Relaxed structures from a DFT study of Na on Ge's site in GeO2 (P3121)

They can include metastable forms and reference structures, such as a clean host or a free molecule. Learned potentials proposed many of the starting structures, and made any amorphous part.

A periodic cell (Ge23NaO48, charge -2, net moment 1 μB), relaxed in DD-RSH-CAM:
72
Lattice="-4.9875 -8.6387 0 -9.9751 0 0 0 0 -11.3487" pbc="T T T"
Ge -8.567 -6.185 -11.254
O -4.254 -4.334 -11.264
Ge -6.145 -1.872 -11.173
O -8.995 -4.655 -10.653
O -1.666 -0.528 -10.749
O -6.852 -0.44 -10.743
O -11.324 -3.265 -10.156
O -8.641 -7.35 -9.992
O -4.215 -6.33 -9.886
O -5.997 -3.058 -9.928
Ge -5.019 -4.502 -9.642
Na -8.639 -0.071 -9.626
Ge -2.668 -0.001 -9.462
Ge -9.997 -4.082 -9.334
O -11.002 -5.556 -9.038
O -9.196 -2.337 -9.04
O -3.665 -1.252 -8.871
O -6.322 -5.351 -8.784
O -3.998 -3.99 -8.295
O -6.625 -8.113 -8.192
O -11.896 -8.054 -8.099
Ge -11.066 -6.546 -7.675
O -9.314 -4.322 -7.673
Ge -3.595 -2.468 -7.663
Ge -6.13 -6.567 -7.614
Ge -8.696 -2.723 -7.444
O -4.556 -6.91 -7.001
O -7.044 -2.602 -7.038
O -1.999 -2.595 -7.018
O -9.571 -7.017 -6.942
O -11.998 -5.992 -6.318
O -4.517 -1.915 -6.307
O -7.036 -6.113 -6.215
O -9.49 -1.816 -6.191
Ge -13.575 -6.293 -5.729
Ge -8.648 -6.311 -5.68
Ge -11.112 -1.998 -5.663
Ge -6.119 -2.024 -5.727
O -4.244 -4.816 -5.144
O -6.653 -0.507 -5.137
O -1.741 -0.497 -5.1
O -9.173 -4.814 -5.03
O -13.581 -7.38 -4.39
O -6.247 -3.098 -4.389
O -8.695 -7.381 -4.324
O -11.184 -3.069 -4.323
Ge -5.221 -4.341 -3.813
Ge -7.599 -0.006 -3.788
Ge -2.723 -0.025 -3.763
Ge -10.161 -4.306 -3.722
O -11.169 -5.57 -3.171
O -6.211 -5.617 -3.245
O -8.59 -1.255 -3.167
O -3.738 -1.288 -3.234
O -11.575 -8.153 -2.497
O -4.222 -3.835 -2.531
O -6.721 -8.177 -2.442
O -9.184 -3.809 -2.411
Ge -6.108 -6.673 -1.887
Ge -11.076 -6.659 -1.833
Ge -8.535 -2.329 -1.803
Ge -3.725 -2.341 -1.843
O -4.48 -6.845 -1.384
O -2.077 -2.541 -1.393
O -9.468 -6.759 -1.26
O -6.973 -2.63 -1.218
O -9.567 -1.731 -0.571
O -4.567 -1.597 -0.578
O -6.963 -6.075 -0.527
O -12.003 -6.04 -0.549
Ge -3.677 -5.949 -0.117
Ge -11.155 -2.07 -0.009

A periodic cell (Ge23NaO48, charge -3), relaxed in DD-RSH-CAM:
72
Lattice="-4.9875 -8.6387 0 -9.9751 0 0 0 0 -11.3487" pbc="T T T"
Ge -3.843 -6.056 -11.226
Ge -10.981 -2.282 -11.149
O -4.376 -4.4 -10.955
O -1.49 -0.688 -10.76
O -9.316 -5.005 -10.688
O -8.347 -7.423 -10.075
O -6.215 -2.535 -10.139
O -4.314 -6.966 -9.924
O -11.328 -3.467 -9.943
Ge -5.323 -3.914 -9.606
Na -12.984 -8.636 -9.455
Ge -2.342 0 -9.459
Ge -10.311 -4.723 -9.308
O -6.341 -5.168 -8.971
O -9.296 -1.667 -8.985
O -11.208 -6.099 -8.776
O -3.356 -1.218 -8.842
O -6.478 -7.95 -8.159
O -4.327 -3.635 -8.226
O -9.363 -4.237 -7.96
Ge -5.988 -6.357 -7.77
Ge -8.827 -2.582 -7.687
Ge -3.591 -2.265 -7.521
O -6.558 -0.07 -7.543
Ge -11.069 -7.097 -7.339
O -7.147 -2.636 -7.223
O -4.417 -6.554 -7.121
O -9.389 -7.026 -6.953
O -2.129 -2.768 -6.79
O -6.937 -5.911 -6.36
O -4.582 -1.522 -6.35
O -11.915 -6.232 -6.074
O -9.49 -2.144 -6.125
Ge -6.305 -1.602 -6.128
Ge -8.478 -6.289 -5.716
Ge -3.605 -6.214 -5.654
Ge -11.064 -2.267 -5.508
O -4.078 -4.662 -5.118
O -6.961 -0.413 -5.079
O -9.29 -4.976 -4.985
O -1.499 -0.665 -5.041
O -6.171 -2.827 -4.726
O -13.938 -7.362 -4.406
O -8.416 -7.415 -4.421
O -11.223 -3.323 -4.163
Ge -5.234 -4.024 -3.997
Ge -7.963 0 -3.783
Ge -2.445 -0.001 -3.785
Ge -10.22 -4.615 -3.57
O -6.235 -5.318 -3.405
O -8.951 -1.273 -3.157
O -3.427 -1.229 -3.154
O -11.159 -5.808 -2.837
O -4.305 -3.665 -2.58
O -11.944 -8.226 -2.49
O -6.492 -7.973 -2.525
O -9.062 -3.975 -2.452
Ge -6.078 -6.372 -2.058
Ge -8.593 -2.424 -1.911
Ge -3.494 -2.35 -1.855
O -6.928 -2.407 -1.489
Ge -11.294 -7.035 -1.439
O -4.506 -6.5 -1.437
O -9.571 -7.116 -1.217
O -1.954 -2.731 -1.208
O -7.119 -5.87 -0.777
O -4.402 -1.608 -0.619
O -9.408 -2.089 -0.445
O -12.139 -6.005 -0.342
Ge -6.081 -1.538 -0.228
O -11.548 -8.566 -0.023
Ge -8.581 -6.374 -0.046

A periodic cell (Ge23NaO48, charge +3), relaxed in DD-RSH-CAM:
72
Lattice="-4.9875 -8.6387 0 -9.9751 0 0 0 0 -11.3487" pbc="T T T"
Ge -1.171 -1.994 -11.252
Ge -6.292 -1.968 -11.223
O -9.321 -4.797 -10.797
O -4.041 -4.644 -10.799
O -1.798 -0.473 -10.784
Na -11.291 -7.201 -10.671
O -6.992 -0.545 -10.602
O -8.803 -7.381 -10.06
O -6.268 -3.155 -9.987
O -11.126 -2.992 -9.84
Ge -5.178 -4.37 -9.515
Ge -2.817 -0.031 -9.473
Ge -10.201 -4.351 -9.397
O -6.055 -5.781 -9.088
O -11.209 -5.714 -8.958
O -3.794 -1.343 -8.966
O -13.324 -8.116 -8.827
O -7.466 -0.274 -8.763
O -11.314 -8.436 -8.216
O -6.899 -8.189 -8.093
O -9.15 -4.136 -8.055
O -4.298 -3.931 -8.108
Ge -11.179 -6.715 -7.562
Ge -6.183 -6.703 -7.649
Ge -3.712 -2.398 -7.614
O -2.113 -2.627 -7.031
O -9.616 -6.969 -6.944
O -4.675 -6.982 -6.907
Ge -8.704 -3.328 -6.639
O -7.058 -2.954 -6.623
O -7.119 -5.943 -6.399
O -12.149 -6.158 -6.309
O -4.578 -1.742 -6.274
O -9.601 -1.962 -6.166
Ge -8.617 -6.349 -5.717
Ge -1.289 -1.965 -5.698
Ge -3.745 -6.335 -5.638
Ge -6.089 -2.008 -5.544
O -9.143 -4.614 -5.338
O -6.822 -0.509 -5.173
O -1.837 -0.441 -5.159
O -4.194 -4.792 -5.007
O -13.736 -7.374 -4.279
O -8.664 -7.274 -4.285
O -11.319 -3.044 -4.341
O -5.993 -2.89 -4.058
Ge -10.187 -4.211 -3.871
Ge -7.747 -0.04 -3.795
Ge -2.754 -0.016 -3.774
Ge -5.215 -4.354 -3.716
O -10.955 -5.709 -3.621
O -6.329 -5.561 -3.282
O -8.713 -1.329 -3.224
O -3.718 -1.329 -3.201
O -11.698 -8.157 -2.522
O -9.222 -3.879 -2.52
O -6.77 -8.207 -2.433
Ge -11.048 -6.622 -2.176
O -4.197 -3.976 -2.211
Ge -6.227 -6.667 -1.953
Ge -8.648 -2.376 -1.862
Ge -3.706 -2.231 -1.747
O -4.578 -6.656 -1.48
O -9.638 -6.918 -1.255
O -7.076 -2.64 -1.261
O -2.176 -2.679 -1.143
O -12.042 -5.745 -1.036
Ge -3.71 -5.283 -0.977
O -7.061 -6.013 -0.61
O -9.596 -1.796 -0.567
O -4.695 -1.656 -0.508
Ge -8.626 -6.257 -0.012

A periodic cell (Ge23NaO48, charge +1), relaxed in DD-RSH-CAM:
72
Lattice="-4.9875 -8.6387 0 -9.9751 0 0 0 0 -11.3487" pbc="T T T"
Ge -8.505 -6.318 -11.327
Ge -6.127 -2.212 -11.244
O -9.101 -4.78 -10.793
O -1.492 -0.406 -10.61
O -7.065 -0.938 -10.363
Na -14.11 -8.333 -10.255
O -4.284 -5.961 -10.23
O -6.136 -3.501 -10.132
O -11.155 -3.03 -10.08
O -8.528 -7.303 -9.922
Ge -10.29 -4.409 -9.658
Ge -7.601 -8.622 -9.358
Ge -5.121 -4.674 -9.405
O -11.127 -5.755 -8.966
O -8.587 -1.772 -8.974
O -7.292 -1.199 -9.045
O -3.664 -1.255 -8.924
O -6.312 -5.534 -8.5
O -4.018 -3.949 -8.31
O -6.59 -8.244 -8.012
O -9.665 -4.097 -7.937
Ge -3.662 -2.418 -7.654
Ge -8.756 -2.628 -7.424
Ge -6.03 -6.761 -7.347
Ge -10.618 -5.709 -7.326
O -4.337 -6.933 -7.037
O -2.097 -2.614 -6.987
O -7.188 -2.894 -6.863
O -9.364 -6.74 -6.841
O -4.68 -1.838 -6.408
O -9.645 -1.76 -6.271
O -11.879 -5.683 -6.21
O -6.82 -6.331 -5.892
Ge -13.471 -6.183 -5.731
Ge -6.21 -2.058 -5.695
Ge -1.26 -1.997 -5.623
Ge -8.447 -6.376 -5.389
O -4.345 -4.767 -5.289
O -6.794 -0.512 -5.239
O -9.09 -4.811 -5.025
O -1.873 -0.551 -4.986
O -13.459 -7.223 -4.372
O -11.202 -3.161 -4.376
O -6.234 -3.021 -4.292
O -8.739 -7.465 -4.119
Ge -5.218 -4.33 -3.867
Ge -12.605 -8.608 -3.823
Ge -10.14 -4.321 -3.729
Ge -2.773 -0.151 -3.552
O -6.289 -5.557 -3.296
O -11.06 -5.665 -3.228
O -8.665 -1.206 -3.248
O -3.778 -1.386 -3.003
O -4.109 -3.936 -2.648
O -11.654 -8.207 -2.446
O -6.642 -8.188 -2.377
O -9.273 -3.763 -2.369
Ge -6.093 -6.622 -1.967
Ge -11.034 -6.716 -1.874
Ge -8.593 -2.263 -1.893
Ge -3.717 -2.554 -1.63
O -4.44 -6.634 -1.486
O -1.99 -2.357 -1.401
O -7.037 -2.612 -1.298
O -9.466 -6.968 -1.232
O -11.945 -6.025 -0.576
O -6.933 -6.046 -0.574
O -9.471 -1.591 -0.559
O -4.702 -1.548 -0.547
Ge -3.616 -5.514 -0.448
O -3.804 -3.842 -0.259
Ge -1.108 -1.894 -0.048

A periodic cell (Ge23NaO48, charge +3, net moment 2 μB), relaxed in HSE06:
72
Lattice="-4.9875 -8.6387 0 -9.9751 0 0 0 0 -11.3487" pbc="T T T"
Ge -8.63 -6.255 -11.336
Ge -11.075 -1.943 -11.258
O -7.081 -0.697 -10.865
O -9.311 -4.742 -10.84
O -3.999 -4.614 -10.775
O -1.797 -0.412 -10.838
Na -11.473 -7.26 -10.49
O -8.839 -7.361 -9.997
O -6.299 -3.184 -9.995
O -11.072 -2.899 -9.8
Ge -5.177 -4.408 -9.488
Ge -2.812 -0.031 -9.469
Ge -10.171 -4.313 -9.388
O -13.576 -7.749 -9.213
O -6.068 -5.838 -9.096
O -3.831 -1.361 -9.011
O -11.225 -5.64 -8.922
O -13.061 -8.575 -8.447
O -11.639 -8.313 -8.218
O -6.862 -8.266 -8.055
O -9.026 -4.141 -8.093
O -4.31 -3.959 -8.055
Ge -6.141 -6.752 -7.62
Ge -3.698 -2.395 -7.619
Ge -11.207 -6.699 -7.524
O -2.057 -2.636 -7.092
O -9.6 -7.042 -6.975
O -4.605 -7.006 -6.879
Ge -8.646 -3.31 -6.653
O -6.976 -2.957 -6.637
O -7.075 -5.95 -6.365
O -12.088 -6.001 -6.23
O -9.541 -1.928 -6.161
O -4.503 -1.679 -6.244
Ge -8.615 -6.376 -5.734
Ge -1.261 -1.961 -5.723
Ge -3.709 -6.283 -5.599
Ge -6.049 -1.952 -5.54
O -9.154 -4.629 -5.351
O -6.79 -0.427 -5.181
O -1.767 -0.395 -5.19
O -4.229 -4.718 -5.035
O -11.378 -3.063 -4.358
O -8.682 -7.281 -4.263
O -13.733 -7.314 -4.201
O -6.01 -2.832 -4.018
Ge -10.252 -4.27 -3.896
Ge -7.757 -0.039 -3.78
Ge -2.714 -0.015 -3.787
Ge -5.247 -4.335 -3.703
O -11.032 -5.785 -3.616
O -6.354 -5.57 -3.251
O -8.746 -1.38 -3.302
O -3.691 -1.361 -3.254
O -9.298 -3.957 -2.502
O -6.726 -8.261 -2.403
O -11.726 -8.246 -2.421
O -4.146 -4.018 -2.213
Ge -11.024 -6.69 -2.133
Ge -6.212 -6.692 -1.908
Ge -8.665 -2.434 -1.92
Ge -3.6 -2.275 -1.794
O -4.536 -6.735 -1.425
O -7.046 -2.809 -1.409
O -9.549 -6.989 -1.29
O -2.047 -2.707 -1.186
O -11.982 -5.79 -0.939
Ge -3.672 -5.332 -0.939
O -9.492 -1.735 -0.57
O -7.016 -6.011 -0.535
O -4.624 -1.707 -0.539
Ge -6.23 -2.158 -0.028

A periodic cell (Ge23NaO48, charge +2, net moment 1 μB), relaxed in HSE06:
72
Lattice="-4.9875 -8.6387 0 -9.9751 0 0 0 0 -11.3487" pbc="T T T"
Ge -8.628 -6.193 -11.333
Ge -1.166 -1.968 -11.251
O -7.215 -0.614 -11.058
O -9.324 -4.703 -10.811
O -4.046 -4.509 -10.793
O -1.771 -0.397 -10.816
Na -11.21 -7.585 -10.128
O -8.793 -7.32 -10.006
O -6.332 -3.106 -9.995
O -11.16 -2.939 -9.808
Ge -5.208 -4.316 -9.487
Ge -7.745 -8.603 -9.442
Ge -10.228 -4.336 -9.353
O -8.217 -1.139 -9.427
O -9.15 -0.454 -9.27
O -6.06 -5.768 -9.081
O -3.787 -1.29 -9.002
O -11.209 -5.651 -8.843
O -11.622 -8.309 -8.06
O -9.019 -3.974 -8.138
O -4.342 -3.867 -8.056
O -6.782 -8.194 -8.048
Ge -6.041 -6.685 -7.596
Ge -3.698 -2.321 -7.609
Ge -11.146 -6.842 -7.465
O -2.057 -2.569 -7.084
O -9.425 -6.857 -7.02
O -4.441 -6.925 -7.003
Ge -8.661 -3.229 -6.655
O -6.987 -2.89 -6.631
O -6.907 -5.926 -6.264
O -4.476 -1.645 -6.204
O -11.926 -5.971 -6.143
O -9.559 -1.861 -6.129
Ge -8.504 -6.296 -5.721
Ge -1.276 -1.916 -5.696
Ge -13.549 -6.274 -5.643
Ge -6.045 -1.9 -5.541
O -9.104 -4.561 -5.331
O -1.779 -0.356 -5.152
O -4.168 -4.727 -5.056
O -6.721 -0.385 -5.079
O -13.749 -7.319 -4.251
O -11.379 -3.037 -4.35
O -8.649 -7.191 -4.237
O -5.995 -2.849 -4.051
Ge -10.266 -4.268 -3.913
Ge -7.719 -8.593 -3.757
Ge -5.216 -4.346 -3.753
Ge -12.743 -8.637 -3.737
O -11.073 -5.751 -3.566
O -6.331 -5.566 -3.271
O -8.738 -1.349 -3.267
O -3.731 -1.294 -3.247
O -9.321 -3.952 -2.514
O -11.752 -8.18 -2.369
O -6.733 -8.221 -2.372
O -4.17 -3.986 -2.226
Ge -11.041 -6.633 -2.065
Ge -6.204 -6.648 -1.9
Ge -8.682 -2.443 -1.913
Ge -3.689 -2.232 -1.796
O -4.532 -6.683 -1.409
O -7.082 -2.877 -1.394
O -9.524 -6.933 -1.299
O -2.143 -2.669 -1.181
O -11.975 -5.715 -0.881
Ge -3.666 -5.281 -0.912
O -9.568 -1.795 -0.578
O -4.721 -1.629 -0.567
O -7.011 -5.955 -0.534
Ge -6.33 -2.084 -0.039

A periodic cell (Ge23NaO48, charge -2, net moment 1 μB), relaxed in HSE06:
72
Lattice="-4.9875 -8.6387 0 -9.9751 0 0 0 0 -11.3487" pbc="T T T"
Ge -8.564 -6.165 -11.262
Ge -1.187 -2.04 -11.345
O -4.218 -4.286 -11.23
Ge -6.113 -1.842 -11.104
O -1.691 -0.465 -10.776
O -9.012 -4.601 -10.707
O -6.789 -0.348 -10.603
O -11.371 -3.246 -10.129
O -8.709 -7.322 -9.967
O -4.226 -6.366 -9.894
O -6.042 -3.058 -9.874
Ge -5.031 -4.522 -9.613
Na -8.743 -0.032 -9.528
Ge -2.723 0 -9.459
Ge -10.017 -4.1 -9.322
O -11.029 -5.583 -9.072
O -9.199 -2.291 -9.036
O -3.739 -1.293 -8.924
O -6.379 -5.381 -8.786
O -11.813 -8.261 -8.262
O -6.658 -8.178 -8.155
O -4.019 -4.034 -8.225
Ge -11.09 -6.741 -7.795
O -9.252 -4.352 -7.685
Ge -3.585 -2.473 -7.651
Ge -6.161 -6.601 -7.591
Ge -8.649 -2.72 -7.451
O -6.964 -2.642 -7.053
O -1.937 -2.583 -7.08
O -9.542 -7.096 -6.995
O -4.549 -6.987 -7.045
O -11.959 -6.075 -6.379
O -7.025 -6.12 -6.156
O -4.442 -1.869 -6.246
O -9.421 -1.809 -6.146
Ge -13.555 -6.314 -5.776
Ge -8.693 -6.311 -5.706
Ge -11.087 -1.972 -5.676
Ge -6.087 -1.991 -5.718
O -4.255 -4.802 -5.221
O -6.657 -0.445 -5.169
O -1.729 -0.443 -5.133
O -9.15 -4.763 -5.044
O -13.623 -7.343 -4.356
O -8.76 -7.358 -4.296
O -11.241 -3.052 -4.317
O -6.245 -3.044 -4.332
Ge -12.612 -8.635 -3.789
Ge -5.212 -4.349 -3.838
Ge -2.742 -0.009 -3.774
Ge -10.178 -4.292 -3.728
O -6.258 -5.608 -3.261
O -3.781 -1.291 -3.26
O -11.198 -5.603 -3.233
O -8.648 -1.27 -3.204
O -4.193 -3.879 -2.519
O -11.605 -8.206 -2.432
O -6.71 -8.21 -2.422
O -9.226 -3.822 -2.349
Ge -11.055 -6.665 -1.852
Ge -6.094 -6.676 -1.889
Ge -8.558 -2.307 -1.79
Ge -3.725 -2.34 -1.845
O -4.426 -6.832 -1.427
O -2.046 -2.537 -1.424
O -9.413 -6.789 -1.313
O -6.964 -2.535 -1.187
O -4.541 -1.542 -0.551
O -6.916 -6.053 -0.488
O -11.942 -6.013 -0.525
O -9.545 -1.648 -0.52
Ge -3.649 -5.929 -0.116

A periodic cell (Ge23NaO48, charge +3, net moment 2 μB), relaxed in DD-RSH-CAM:
72
Lattice="-4.9875 -8.6387 0 -9.9751 0 0 0 0 -11.3487" pbc="T T T"
O -7.006 -0.576 -11.27
Ge -11.073 -2.063 -11.223
O -4.124 -4.592 -10.834
O -1.723 -0.536 -10.768
O -9.277 -4.823 -10.746
Na -11.079 -7.404 -10.516
O -8.731 -7.416 -10.078
O -6.282 -3.052 -10.045
O -11.133 -3.072 -9.825
Ge -5.219 -4.304 -9.522
Ge -2.714 -0.025 -9.461
Ge -10.201 -4.422 -9.358
O -6.109 -5.69 -9.063
O -12.564 -8.448 -9.033
O -13.759 -8.17 -9.024
O -11.183 -5.803 -8.921
O -3.787 -1.253 -8.94
O -6.778 -8.154 -8.108
O -4.319 -3.849 -8.143
O -9.16 -4.168 -8.019
O -11.946 -8.297 -7.78
Ge -6.133 -6.642 -7.63
Ge -3.731 -2.334 -7.61
Ge -11.247 -6.706 -7.442
O -2.127 -2.576 -7.05
O -9.657 -7.034 -6.903
O -4.609 -6.802 -6.897
Ge -8.699 -3.371 -6.605
O -7.055 -3 -6.546
O -7.137 -5.949 -6.395
O -4.61 -1.694 -6.279
O -12.084 -5.909 -6.198
O -9.594 -2.014 -6.116
Ge -8.628 -6.388 -5.721
Ge -1.291 -1.985 -5.695
Ge -3.687 -6.234 -5.591
Ge -6.104 -1.977 -5.522
O -9.18 -4.665 -5.332
O -1.766 -0.437 -5.155
O -6.819 -0.485 -5.107
O -4.201 -4.715 -4.971
O -11.383 -3.101 -4.368
O -13.711 -7.325 -4.265
O -8.64 -7.298 -4.279
O -5.955 -2.823 -4.014
Ge -10.261 -4.28 -3.9
Ge -7.769 -0.016 -3.753
Ge -2.698 -0.014 -3.784
Ge -5.226 -4.312 -3.687
O -10.996 -5.777 -3.573
O -6.33 -5.531 -3.256
O -3.618 -1.366 -3.238
O -8.752 -1.3 -3.186
O -9.283 -3.914 -2.568
O -11.732 -8.177 -2.444
O -6.743 -8.199 -2.425
O -4.136 -4.007 -2.216
Ge -11.057 -6.648 -2.1
Ge -6.204 -6.658 -1.951
Ge -8.663 -2.446 -1.91
Ge -3.573 -2.293 -1.813
O -4.552 -6.668 -1.483
O -7.062 -2.866 -1.438
O -9.617 -6.932 -1.225
O -2.063 -2.717 -1.166
O -12.023 -5.759 -0.948
Ge -3.691 -5.307 -0.946
O -7.021 -6.011 -0.595
O -4.632 -1.739 -0.614
O -9.498 -1.931 -0.51
Ge -6.233 -2.139 -0.132
Ge -8.587 -6.261 -0.002

A periodic cell (Ge23NaO48, charge +2, net moment 1 μB), relaxed in DD-RSH-CAM:
72
Lattice="-4.9875 -8.6387 0 -9.9751 0 0 0 0 -11.3487" pbc="T T T"
Ge -8.637 -6.216 -11.327
Ge -11.113 -2 -11.216
O -7.1 -0.579 -11.206
O -4.095 -4.522 -10.833
O -1.769 -0.465 -10.787
O -9.269 -4.747 -10.744
Na -11.244 -7.609 -10.057
O -8.76 -7.362 -10.05
O -6.291 -3.065 -10.05
O -11.101 -2.993 -9.819
Ge -7.72 -8.599 -9.451
Ge -5.197 -4.276 -9.519
Ge -10.182 -4.36 -9.326
O -8.341 -1.26 -9.259
O -9.319 -0.625 -9.178
O -6.051 -5.684 -9.065
O -3.753 -1.243 -8.967
O -11.15 -5.667 -8.83
O -6.791 -8.107 -8.093
O -9.043 -4.011 -8.077
O -4.33 -3.8 -8.128
O -11.699 -8.251 -8.04
Ge -6.066 -6.626 -7.623
Ge -3.707 -2.292 -7.618
Ge -11.177 -6.815 -7.449
O -2.096 -2.532 -7.07
O -4.511 -6.845 -6.972
O -9.502 -6.889 -6.947
Ge -8.659 -3.281 -6.615
O -7.014 -2.929 -6.523
O -6.989 -5.907 -6.337
O -11.981 -5.961 -6.165
O -4.532 -1.661 -6.249
O -9.579 -1.959 -6.085
Ge -8.528 -6.312 -5.726
Ge -1.28 -1.97 -5.692
Ge -13.575 -6.266 -5.645
Ge -6.048 -1.905 -5.525
O -9.103 -4.597 -5.327
O -1.744 -0.426 -5.132
O -4.18 -4.76 -5.013
O -6.736 -0.425 -5.049
O -11.387 -3.118 -4.397
O -13.716 -7.328 -4.29
O -8.561 -7.218 -4.274
O -5.884 -2.801 -4.037
Ge -10.25 -4.291 -3.937
Ge -7.651 -8.593 -3.769
Ge -12.739 -8.622 -3.74
Ge -5.186 -4.309 -3.731
O -10.974 -5.781 -3.567
O -6.315 -5.478 -3.232
O -8.725 -1.293 -3.22
O -3.612 -1.284 -3.215
O -9.329 -3.882 -2.574
O -11.77 -8.133 -2.394
O -6.689 -8.15 -2.422
O -4.126 -3.964 -2.239
Ge -11.054 -6.618 -2.068
Ge -6.208 -6.596 -1.917
Ge -8.7 -2.419 -1.925
Ge -3.631 -2.241 -1.81
O -4.554 -6.603 -1.444
O -7.121 -2.862 -1.41
O -9.584 -6.894 -1.256
O -2.145 -2.677 -1.116
O -12.006 -5.674 -0.961
Ge -3.671 -5.242 -0.945
O -7.053 -5.989 -0.567
O -9.574 -1.833 -0.583
O -4.721 -1.679 -0.645
Ge -6.297 -2.116 -0.111

A periodic cell (Ge23NaO48, charge -2, net moment 1 μB), relaxed in DD-RSH-CAM:
72
Lattice="-4.9875 -8.6387 0 -9.9751 0 0 0 0 -11.3487" pbc="T T T"
Ge -8.583 -6.174 -11.257
Ge -11.111 -2.071 -11.303
Ge -6.077 -2.101 -11.257
O -4.311 -4.318 -11.24
O -6.908 -0.594 -10.835
O -1.632 -0.526 -10.722
O -8.987 -4.653 -10.628
O -8.655 -7.393 -10.051
O -11.305 -3.291 -10.138
O -4.215 -6.321 -9.875
O -6.023 -3.095 -9.897
Ge -5.006 -4.557 -9.587
Ge -2.667 -0.001 -9.456
Na -13.625 -8.585 -9.303
Ge -10.007 -4.146 -9.281
O -10.992 -5.581 -8.987
O -9.208 -2.307 -9.024
O -3.654 -1.289 -8.925
O -6.329 -5.373 -8.76
O -4.011 -3.983 -8.266
O -6.656 -8.11 -8.168
O -11.861 -8.196 -8.149
Ge -11.144 -6.762 -7.737
O -9.228 -4.306 -7.666
Ge -3.582 -2.453 -7.663
Ge -6.169 -6.57 -7.557
Ge -8.659 -2.691 -7.448
O -9.567 -7.041 -6.983
O -4.584 -6.911 -6.992
O -7.01 -2.602 -7.017
O -1.977 -2.562 -7.045
O -11.967 -5.994 -6.348
O -4.479 -1.878 -6.307
O -7.07 -6.102 -6.174
O -9.467 -1.808 -6.177
Ge -13.527 -6.305 -5.764
Ge -8.717 -6.296 -5.725
Ge -11.1 -1.965 -5.683
Ge -6.087 -1.977 -5.733
O -4.211 -4.827 -5.162
O -6.59 -0.483 -5.073
O -1.729 -0.457 -5.131
O -9.214 -4.8 -5.04
O -13.578 -7.377 -4.398
O -6.18 -3.058 -4.387
O -8.724 -7.345 -4.331
O -11.211 -3.023 -4.327
Ge -12.587 -8.628 -3.782
Ge -7.706 -8.608 -3.808
Ge -10.216 -4.296 -3.759
Ge -5.174 -4.326 -3.843
O -3.696 -1.258 -3.253
O -6.196 -5.56 -3.237
O -11.236 -5.542 -3.182
O -8.596 -1.251 -3.178
O -6.724 -8.137 -2.47
O -4.174 -3.824 -2.541
O -11.636 -8.132 -2.434
O -9.244 -3.816 -2.426
Ge -6.12 -6.638 -1.902
Ge -3.649 -2.324 -1.895
Ge -11.103 -6.614 -1.842
Ge -8.589 -2.343 -1.845
O -4.498 -6.821 -1.375
O -2.037 -2.515 -1.359
O -9.499 -6.725 -1.267
O -7.01 -2.654 -1.265
O -9.534 -1.728 -0.56
O -4.583 -1.626 -0.636
O -12.029 -6.044 -0.528
O -6.984 -6.047 -0.544
Ge -3.704 -5.923 -0.114
